Relaxed structures: SnGeSi2O8

Biaxial strain was applied to SnGeSi2O8 in the (001) plane. Positive strain is tensile. Indices refer to the conventional cell of the ordered crystal (Cmm2). On the tetragonal axes of the simpler crystal in which Ge and Sn aren't told apart, (001) is of the type {001}. The atoms and the rest of the lattice relaxed, so that the only stress is the imposed one.

SnGeSi2O8 (Cmm2), relaxed in LAK (VASP):
{"group": "Cmm2", "cell": {"a": 6.147, "b": 6.299, "c": 5.77}, "sites": [["Ge", "2a", 0, 0, 0.0102], ["O", "4d", 0.1941, 0.5, 0.0286], ["O", "4d", 0.2035, 0.5, 0.4726], ["O", "4e", 0, 0.1773, 0.7377], ["O", "4e", 0, 0.1972, 0.2616], ["Si", "2a", 0, 0, 0.488], ["Si", "2b", 0, 0.5, 0.2548], ["Sn", "2b", 0, 0.5, 0.746]]}

SnGeSi2O8 (Cmm2), -1% biaxial strain in the (001) plane, relaxed in r2SCAN (VASP):
{"group": "Cmm2", "cell": {"a": 6.062, "b": 6.203, "c": 5.79}, "sites": [["Ge", "2a", 0, 0, 0.9888], ["O", "4d", 0.1951, 0.5, 0.9721], ["O", "4d", 0.205, 0.5, 0.5272], ["O", "4e", 0, 0.1779, 0.2622], ["O", "4e", 0, 0.1998, 0.7388], ["Si", "2a", 0, 0, 0.5118], ["Si", "2b", 0, 0.5, 0.7451], ["Sn", "2b", 0, 0.5, 0.2537]]}

SnGeSi2O8 (Cmm2), -1% biaxial strain in the (001) plane, relaxed in PBEsol (Quantum ESPRESSO):
{"group": "Cmm2", "cell": {"a": 6.069, "b": 6.207, "c": 5.803}, "sites": [["Ge", "2a", 0, 0, 0.0115], ["O", "4d", 0.1948, 0.5, 0.0284], ["O", "4d", 0.205, 0.5, 0.4722], ["O", "4e", 0, 0.1773, 0.7375], ["O", "4e", 0, 0.1998, 0.2616], ["Si", "2a", 0, 0, 0.4881], ["Si", "2b", 0, 0.5, 0.2551], ["Sn", "2b", 0, 0.5, 0.7461]]}

SnGeSi2O8 (Cmm2), -1% biaxial strain in the (001) plane, relaxed in LAK (VASP):
{"group": "Cmm2", "cell": {"a": 6.085, "b": 6.236, "c": 5.803}, "sites": [["Ge", "2a", 0, 0, 0.011], ["O", "4d", 0.1946, 0.5, 0.0284], ["O", "4d", 0.2045, 0.5, 0.4726], ["O", "4e", 0, 0.1776, 0.7376], ["O", "4e", 0, 0.1988, 0.2613], ["Si", "2a", 0, 0, 0.4876], ["Si", "2b", 0, 0.5, 0.2551], ["Sn", "2b", 0, 0.5, 0.7464]]}

SnGeSi2O8 (Cmm2), -1% biaxial strain in the (001) plane, relaxed in PBE (CP2K):
{"group": "Cmm2", "cell": {"a": 6.147, "b": 6.291, "c": 5.868}, "sites": [["Ge", "2a", 0, 0, 0.0119], ["O", "4d", 0.1929, 0.5, 0.0284], ["O", "4d", 0.2038, 0.5, 0.472], ["O", "4e", 0, 0.177, 0.7362], ["O", "4e", 0, 0.1988, 0.2629], ["Si", "2a", 0, 0, 0.4879], ["Si", "2b", 0, 0.5, 0.2554], ["Sn", "2b", 0, 0.5, 0.7457]]}

SnGeSi2O8 (Cmm2), -2% biaxial strain in the (001) plane, relaxed in r2SCAN (VASP):
{"group": "Cmm2", "cell": {"a": 6.001, "b": 6.141, "c": 5.827}, "sites": [["Ge", "2a", 0, 0, 0.9883], ["O", "4d", 0.1953, 0.5, 0.9723], ["O", "4d", 0.2057, 0.5, 0.5271], ["O", "4e", 0, 0.178, 0.2622], ["O", "4e", 0, 0.201, 0.7388], ["Si", "2a", 0, 0, 0.5123], ["Si", "2b", 0, 0.5, 0.7448], ["Sn", "2b", 0, 0.5, 0.2539]]}

SnGeSi2O8 (Cmm2), -2% biaxial strain in the (001) plane, relaxed in PBEsol (Quantum ESPRESSO):
{"group": "Cmm2", "cell": {"a": 6.008, "b": 6.145, "c": 5.841}, "sites": [["Ge", "2a", 0, 0, 0.988], ["O", "4d", 0.1951, 0.5, 0.9718], ["O", "4d", 0.2056, 0.5, 0.5277], ["O", "4e", 0, 0.1774, 0.2625], ["O", "4e", 0, 0.2009, 0.7385], ["Si", "2a", 0, 0, 0.5124], ["Si", "2b", 0, 0.5, 0.7446], ["Sn", "2b", 0, 0.5, 0.254]]}

SnGeSi2O8 (Cmm2), -2% biaxial strain in the (001) plane, relaxed in LAK (VASP):
{"group": "Cmm2", "cell": {"a": 6.024, "b": 6.173, "c": 5.838}, "sites": [["Ge", "2a", 0, 0, 0.0102], ["O", "4d", 0.195, 0.5, 0.0286], ["O", "4d", 0.2052, 0.5, 0.4732], ["O", "4e", 0, 0.1778, 0.7375], ["O", "4e", 0, 0.2001, 0.2609], ["Si", "2a", 0, 0, 0.4865], ["Si", "2b", 0, 0.5, 0.2558], ["Sn", "2b", 0, 0.5, 0.7472]]}

SnGeSi2O8 (Cmm2), -2% biaxial strain in the (001) plane, relaxed in PBE (CP2K):
{"group": "Cmm2", "cell": {"a": 6.085, "b": 6.227, "c": 5.905}, "sites": [["Ge", "2a", 0, 0, 0.9877], ["O", "4d", 0.1934, 0.5, 0.9717], ["O", "4d", 0.2047, 0.5, 0.5278], ["O", "4e", 0, 0.1773, 0.2637], ["O", "4e", 0, 0.2001, 0.7373], ["Si", "2a", 0, 0, 0.5125], ["Si", "2b", 0, 0.5, 0.7443], ["Sn", "2b", 0, 0.5, 0.2544]]}

SnGeSi2O8 (Cmm2), -3% biaxial strain in the (001) plane, relaxed in r2SCAN (VASP):
{"group": "Cmm2", "cell": {"a": 5.939, "b": 6.078, "c": 5.867}, "sites": [["Ge", "2a", 0, 0, 0.988], ["O", "4d", 0.1954, 0.5, 0.9723], ["O", "4d", 0.2061, 0.5, 0.527], ["O", "4e", 0, 0.178, 0.2622], ["O", "4e", 0, 0.202, 0.7389], ["Si", "2a", 0, 0, 0.5128], ["Si", "2b", 0, 0.5, 0.7445], ["Sn", "2b", 0, 0.5, 0.2539]]}

SnGeSi2O8 (Cmm2), -3% biaxial strain in the (001) plane, relaxed in PBEsol (Quantum ESPRESSO):
{"group": "Cmm2", "cell": {"a": 5.946, "b": 6.082, "c": 5.882}, "sites": [["Ge", "2a", 0, 0, 0.0125], ["O", "4d", 0.1952, 0.5, 0.0281], ["O", "4d", 0.2059, 0.5, 0.4724], ["O", "4e", 0, 0.1774, 0.7375], ["O", "4e", 0, 0.2018, 0.2614], ["Si", "2a", 0, 0, 0.4871], ["Si", "2b", 0, 0.5, 0.2557], ["Sn", "2b", 0, 0.5, 0.7459]]}

SnGeSi2O8 (Cmm2), -3% biaxial strain in the (001) plane, relaxed in LAK (VASP):
{"group": "Cmm2", "cell": {"a": 5.962, "b": 6.11, "c": 5.878}, "sites": [["Ge", "2a", 0, 0, 0.0109], ["O", "4d", 0.1952, 0.5, 0.0284], ["O", "4d", 0.2058, 0.5, 0.4732], ["O", "4e", 0, 0.1778, 0.7377], ["O", "4e", 0, 0.2013, 0.261], ["Si", "2a", 0, 0, 0.4862], ["Si", "2b", 0, 0.5, 0.2559], ["Sn", "2b", 0, 0.5, 0.7467]]}

SnGeSi2O8 (Cmm2), -3% biaxial strain in the (001) plane, relaxed in PBE (CP2K):
{"group": "Cmm2", "cell": {"a": 6.023, "b": 6.164, "c": 5.945}, "sites": [["Ge", "2a", 0, 0, 0.9872], ["O", "4d", 0.1937, 0.5, 0.9719], ["O", "4d", 0.2053, 0.5, 0.5277], ["O", "4e", 0, 0.1775, 0.2636], ["O", "4e", 0, 0.2013, 0.7374], ["Si", "2a", 0, 0, 0.513], ["Si", "2b", 0, 0.5, 0.7441], ["Sn", "2b", 0, 0.5, 0.2545]]}

SnGeSi2O8 (Cmm2), -3% biaxial strain in the (001) plane, other dimensions held, relaxed in r2SCAN (VASP):
{"group": "Cmm2", "cell": {"a": 5.939, "b": 6.078, "c": 5.755}, "sites": [["Ge", "2a", 0, 0, 0.9885], ["O", "4d", 0.1959, 0.5, 0.9721], ["O", "4d", 0.2065, 0.5, 0.5273], ["O", "4e", 0, 0.1782, 0.2621], ["O", "4e", 0, 0.202, 0.7389], ["Si", "2a", 0, 0, 0.5121], ["Si", "2b", 0, 0.5, 0.7448], ["Sn", "2b", 0, 0.5, 0.2538]]}

SnGeSi2O8 (Cmm2), -3% biaxial strain in the (001) plane, other dimensions held, relaxed in PBEsol (Quantum ESPRESSO):
{"group": "Cmm2", "cell": {"a": 5.946, "b": 6.082, "c": 5.767}, "sites": [["Ge", "2a", 0, 0, 0.0117], ["O", "4d", 0.1957, 0.5, 0.0284], ["O", "4d", 0.2064, 0.5, 0.4722], ["O", "4e", 0, 0.1776, 0.7376], ["O", "4e", 0, 0.2019, 0.2614], ["Si", "2a", 0, 0, 0.4877], ["Si", "2b", 0, 0.5, 0.2553], ["Sn", "2b", 0, 0.5, 0.7461]]}

SnGeSi2O8 (Cmm2), -3% biaxial strain in the (001) plane, other dimensions held, relaxed in LAK (VASP):
{"group": "Cmm2", "cell": {"a": 5.962, "b": 6.11, "c": 5.77}, "sites": [["Ge", "2a", 0, 0, 0.0115], ["O", "4d", 0.1955, 0.5, 0.0283], ["O", "4d", 0.2062, 0.5, 0.4725], ["O", "4e", 0, 0.1779, 0.7379], ["O", "4e", 0, 0.2014, 0.2613], ["Si", "2a", 0, 0, 0.4876], ["Si", "2b", 0, 0.5, 0.2551], ["Sn", "2b", 0, 0.5, 0.7458]]}

SnGeSi2O8 (Cmm2), -3% biaxial strain in the (001) plane, other dimensions held, relaxed in PBE (CP2K):
{"group": "Cmm2", "cell": {"a": 6.023, "b": 6.164, "c": 5.833}, "sites": [["Ge", "2a", 0, 0, 0.9881], ["O", "4d", 0.1941, 0.5, 0.9718], ["O", "4d", 0.2055, 0.5, 0.5277], ["O", "4e", 0, 0.1776, 0.2634], ["O", "4e", 0, 0.2011, 0.7375], ["Si", "2a", 0, 0, 0.5123], ["Si", "2b", 0, 0.5, 0.7444], ["Sn", "2b", 0, 0.5, 0.2543]]}
